Relaxed structures: SiO2

Biaxial strain was applied to SiO2 in the (0001) plane. Positive strain is tensile. The atoms and the rest of the lattice relaxed, so that the only stress is the imposed one.

SiO2 (P3221), -1% biaxial strain in the (0001) plane, relaxed in PBE (VASP):
{"group": "P3_221", "cell": {"a": 4.979, "c": 5.528}, "sites": [["O", "6c", 0.1525, 0.4135, 0.1244], ["Si", "3a", 0, 0.5263, "1/3"]]}

SiO2 (P3221), -2% biaxial strain in the (0001) plane, relaxed in PBE (VASP):
{"group": "P3_221", "cell": {"a": 4.928, "c": 5.539}, "sites": [["O", "6c", 0.145, 0.4119, 0.1202], ["Si", "3a", 0, 0.5294, "1/3"]]}

SiO2 (P3221), -3% biaxial strain in the (0001) plane, relaxed in PBE (VASP):
{"group": "P3_221", "cell": {"a": 4.878, "c": 5.552}, "sites": [["O", "6c", 0.1379, 0.4102, 0.1167], ["Si", "3a", 0, 0.5323, "1/3"]]}

SiO2 (P3221), -3% biaxial strain in the (0001) plane, other dimensions held, relaxed in PBE (VASP):
{"group": "P3_221", "cell": {"a": 4.878, "c": 5.515}, "sites": [["O", "6c", 0.1358, 0.4099, 0.1149], ["Si", "3a", 0, 0.5334, "1/3"]]}
